Crystal record: Sn5SSe2Te2 (R-3m)

Sn5SSe2Te2 was built from Pb5SSe2Te2 (R-3m; itself made from PbSe by substitution) by replacing Pb by Sn.

Our DFT code relaxed the cell in r2SCAN, with our DFT code's soft PAW datasets, plane waves to 500 eV, Gaussian smearing of 0.02 eV. That geometry also served for TASK (VASP). A copy was also relaxed with PBEsol (our DFT code) and the machine-learned potential PET-OMat-S.

Computing times, on virtual CPUs of a shared AMD EPYC server
Method | k-points | One run
r2SCAN (our DFT code) | 6×6×6 | 69 s on 1 CPU
r2SCAN (VASP) | 6×6×6 | not given
PBEsol (our DFT code) | 6×6×6 | 43 s on 1 CPU
TASK (VASP) | 6×6×6 | not given
SOGGA11-X (VASP) | 3×3×3 | not given
PET-OMat-S | n/a | under 1 s on 1 CPU
One run is the wall time to compute the 10-atom cell from scratch, at fixed geometry with those k-points, plus any analysis of its bands, orbitals and charges, which differs between methods.

Spin-orbit coupling is left out of the properties listed below, though the crystal holds Te. The formation energy's elemental references include the S8 molecule. TASK is a meta-GGA for band gaps, whose exchange depends strongly on the kinetic energy density, with LDA correlation.

Property | r2SCAN | PBEsol | PET-OMat-S | TASK
Band gap (eV) | 0.00 | 0.00 | n/a | 0.20
Formation energy (eV/atom) | −0.339 | −0.383 | −0.368 | n/a
Volume per atom (Å³) | 28.54 | 27.48 | 29.07 | n/a
Bulk modulus (GPa) | n/a | 53 | 45 | n/a
Shear modulus (GPa) | n/a | 31 | 19 | n/a
Debye temperature from elasticity (K) | n/a | 244 | 196 | n/a
Highest TO phonon at Γ (cm⁻¹) | 194 | 195 | 191 | n/a

It has no band gap in r2SCAN.

The polar vibrations of monochalcogenides of Ge, Sn or Pb are sensitive to the pseudopotential, the basis and, with a narrow gap or none, the k-mesh. Under one functional, two programs can differ on them by tens of cm⁻¹, and even on whether the cell is stable, so a difference between methods needn't come from the functional. At 0 K, r2SCAN finds it unstable, with imaginary vibration at the zone centre (down to 69i cm⁻¹), though PBEsol finds no imaginary vibration at the zone centre.

The crystal is trigonal (R-3m). Its primitive cell in extended XYZ format, in Å:
10
Lattice="2.1651 3.75 0 -2.1651 3.75 0 0 -2.5 17.575" pbc="T T T"
S 0 0 0
Se 0 2.5 3.263
Se 0 2.5 14.312
Te 0 0 10.705
Te 0 5 6.87
Sn 0 5 12.628
Sn 0 2.5 8.788
Sn 0 0 4.947
Sn 0 5 1.558
Sn 0 0 16.017